Relaxed structures: Ta2NbVS8

In Ta2NbVS8, every V atom was replaced by Ti, Mo, Sn or Pt. Each began in the structure of Ta2NbVS8, and the atoms and the lattice relaxed within its symmetry.

Ta2NbVS8 (Pmm2), spin-polarized, relaxed in r2SCAN+rVV10:
{"group": "Pmm2", "cell": {"a": 3.308, "b": 12.314, "c": 5.718}, "sites": [["Nb", "1c", 0.5, 0, 0.8324], ["S", "2g", 0, 0.1276, 0.6646], ["S", "2g", 0, 0.3785, 0.3283], ["S", "2h", 0.5, 0.127, 0.1686], ["S", "2h", 0.5, 0.3758, 0.8391], ["Ta", "1a", 0, 0, 0.334], ["Ta", "1b", 0, 0.5, 0.6648], ["V", "1d", 0.5, 0.5, 0.1677]]}

Ta2NbVS8 (Pmm2), spin-polarized, relaxed in HSE06+D3(BJ):
{"group": "Pmm2", "cell": {"a": 3.248, "b": 11.839, "c": 5.644}, "sites": [["Nb", "1c", 0.5, 0, 0.8354], ["S", "2g", 0, 0.1322, 0.6674], ["S", "2g", 0, 0.3743, 0.3257], ["S", "2h", 0.5, 0.132, 0.1696], ["S", "2h", 0.5, 0.3709, 0.8376], ["Ta", "1a", 0, 0, 0.3366], ["Ta", "1b", 0, 0.5, 0.6628], ["V", "1d", 0.5, 0.5, 0.1647]]}

Ta2NbTiS8 (Pmm2), spin-polarized, relaxed in rVV10:
{"group": "Pmm2", "cell": {"a": 3.366, "b": 12.282, "c": 5.842}, "sites": [["Nb", "1c", 0.5, 0, 0.8276], ["S", "2g", 0, 0.1295, 0.6661], ["S", "2g", 0, 0.3735, 0.3312], ["S", "2h", 0.5, 0.1269, 0.167], ["S", "2h", 0.5, 0.3746, 0.8353], ["Ta", "1a", 0, 0, 0.3395], ["Ta", "1b", 0, 0.5, 0.6596], ["Ti", "1d", 0.5, 0.5, 0.174]]}

Ta2NbTiS8 (Pmm2), spin-polarized, relaxed in r2SCAN+rVV10:
{"group": "Pmm2", "cell": {"a": 3.332, "b": 12.339, "c": 5.781}, "sites": [["Nb", "1c", 0.5, 0, 0.8326], ["S", "2g", 0, 0.1266, 0.6645], ["S", "2g", 0, 0.3752, 0.331], ["S", "2h", 0.5, 0.126, 0.1687], ["S", "2h", 0.5, 0.3769, 0.8352], ["Ta", "1a", 0, 0, 0.3345], ["Ta", "1b", 0, 0.5, 0.6581], ["Ti", "1d", 0.5, 0.5, 0.1759]]}

Ta2NbSnS8 (Pmm2), relaxed in rVV10:
{"group": "Pmm2", "cell": {"a": 3.447, "b": 12.249, "c": 6.022}, "sites": [["Nb", "1c", 0.5, 0, 0.8246], ["S", "2g", 0, 0.1274, 0.6633], ["S", "2g", 0, 0.3667, 0.36], ["S", "2h", 0.5, 0.1251, 0.165], ["S", "2h", 0.5, 0.3698, 0.8114], ["Sn", "1d", 0.5, 0.5, 0.169], ["Ta", "1a", 0, 0, 0.3387], ["Ta", "1b", 0, 0.5, 0.6684]]}

Ta2NbSnS8 (Pmm2), relaxed in r2SCAN+rVV10:
{"group": "Pmm2", "cell": {"a": 3.399, "b": 12.269, "c": 5.93}, "sites": [["Nb", "1c", 0.5, 0, 0.824], ["S", "2g", 0, 0.1262, 0.6644], ["S", "2g", 0, 0.3696, 0.3552], ["S", "2h", 0.5, 0.123, 0.1654], ["S", "2h", 0.5, 0.3721, 0.8138], ["Sn", "1d", 0.5, 0.5, 0.1685], ["Ta", "1a", 0, 0, 0.3415], ["Ta", "1b", 0, 0.5, 0.6686]]}

Ta2NbSnS8 (Pmm2), relaxed in HSE06+D3(BJ):
{"group": "Pmm2", "cell": {"a": 3.353, "b": 11.767, "c": 5.83}, "sites": [["Nb", "1c", 0.5, 0, 0.8224], ["S", "2g", 0, 0.1312, 0.6655], ["S", "2g", 0, 0.3645, 0.3534], ["S", "2h", 0.5, 0.1276, 0.1632], ["S", "2h", 0.5, 0.3671, 0.8159], ["Sn", "1d", 0.5, 0.5, 0.1696], ["Ta", "1a", 0, 0, 0.3422], ["Ta", "1b", 0, 0.5, 0.6696]]}

Ta2NbPtS8 (Pmm2), unstable to distortion according to a learned potential, relaxed in rVV10:
{"group": "Pmm2", "cell": {"a": 3.437, "b": 12.188, "c": 5.785}, "sites": [["Nb", "1c", 0.5, 0, 0.8645], ["Pt", "1d", 0.5, 0.5, 0.1961], ["S", "2g", 0, 0.13, 0.7038], ["S", "2g", 0, 0.3672, 0.2858], ["S", "2h", 0.5, 0.1273, 0.205], ["S", "2h", 0.5, 0.3766, 0.7845], ["Ta", "1a", 0, 0, 0.3744], ["Ta", "1b", 0, 0.5, 0.6066]]}

Ta2NbPtS8 (Pmm2), unstable to distortion according to a learned potential, relaxed in r2SCAN+rVV10:
{"group": "Pmm2", "cell": {"a": 3.39, "b": 12.236, "c": 5.693}, "sites": [["Nb", "1c", 0.5, 0, 0.8383], ["Pt", "1d", 0.5, 0.5, 0.2138], ["S", "2g", 0, 0.1283, 0.6795], ["S", "2g", 0, 0.3708, 0.3106], ["S", "2h", 0.5, 0.1252, 0.1802], ["S", "2h", 0.5, 0.3778, 0.8111], ["Ta", "1a", 0, 0, 0.3509], ["Ta", "1b", 0, 0.5, 0.6341]]}

Ta2NbPtS8 (Pmm2), unstable to distortion according to a learned potential, relaxed in HSE06+D3(BJ):
{"group": "Pmm2", "cell": {"a": 3.344, "b": 11.714, "c": 5.562}, "sites": [["Nb", "1c", 0.5, 0, 0.8342], ["Pt", "1d", 0.5, 0.5, 0.2028], ["S", "2g", 0, 0.1339, 0.6777], ["S", "2g", 0, 0.3665, 0.3147], ["S", "2h", 0.5, 0.1305, 0.1761], ["S", "2h", 0.5, 0.3713, 0.8181], ["Ta", "1a", 0, 0, 0.3473], ["Ta", "1b", 0, 0.5, 0.6425]]}

Ta2NbSnS8 (Pmm2), held on the lattice of Ta2NbVS8, relaxed in r2SCAN+D3(BJ):
{"group": "Pmm2", "cell": {"a": 3.298, "b": 12.228, "c": 5.715}, "sites": [["Nb", "1c", 0.5, 0, 0.8251], ["S", "2g", 0, 0.1287, 0.6646], ["S", "2g", 0, 0.3671, 0.3525], ["S", "2h", 0.5, 0.1259, 0.165], ["S", "2h", 0.5, 0.3695, 0.8169], ["Sn", "1d", 0.5, 0.5, 0.1681], ["Ta", "1a", 0, 0, 0.3386], ["Ta", "1b", 0, 0.5, 0.67]]}

Ta2NbSnS8 (Pmm2), held on the lattice of Ta2NbVS8, relaxed in rVV10:
{"group": "Pmm2", "cell": {"a": 3.341, "b": 12.253, "c": 5.78}, "sites": [["Nb", "1c", 0.5, 0, 0.8264], ["S", "2g", 0, 0.13, 0.665], ["S", "2g", 0, 0.3644, 0.3554], ["S", "2h", 0.5, 0.1278, 0.1656], ["S", "2h", 0.5, 0.3672, 0.814], ["Sn", "1d", 0.5, 0.5, 0.1671], ["Ta", "1a", 0, 0, 0.3374], ["Ta", "1b", 0, 0.5, 0.6692]]}

Ta2NbSnS8 (Pmm2), held on the lattice of Ta2NbVS8, relaxed in r2SCAN+rVV10:
{"group": "Pmm2", "cell": {"a": 3.308, "b": 12.315, "c": 5.718}, "sites": [["Nb", "1c", 0.5, 0, 0.8253], ["S", "2g", 0, 0.128, 0.6649], ["S", "2g", 0, 0.3679, 0.3524], ["S", "2h", 0.5, 0.1252, 0.1654], ["S", "2h", 0.5, 0.3703, 0.8165], ["Sn", "1d", 0.5, 0.5, 0.168], ["Ta", "1a", 0, 0, 0.3386], ["Ta", "1b", 0, 0.5, 0.6699]]}

Ta2NbSnS8 (Pmm2), held on the lattice of Ta2NbVS8, relaxed in HSE06+D3(BJ):
{"group": "Pmm2", "cell": {"a": 3.249, "b": 11.836, "c": 5.642}, "sites": [["Nb", "1c", 0.5, 0, 0.8243], ["S", "2g", 0, 0.1326, 0.6648], ["S", "2g", 0, 0.3625, 0.3522], ["S", "2h", 0.5, 0.13, 0.1631], ["S", "2h", 0.5, 0.3654, 0.819], ["Sn", "1d", 0.5, 0.5, 0.1697], ["Ta", "1a", 0, 0, 0.3377], ["Ta", "1b", 0, 0.5, 0.6701]]}
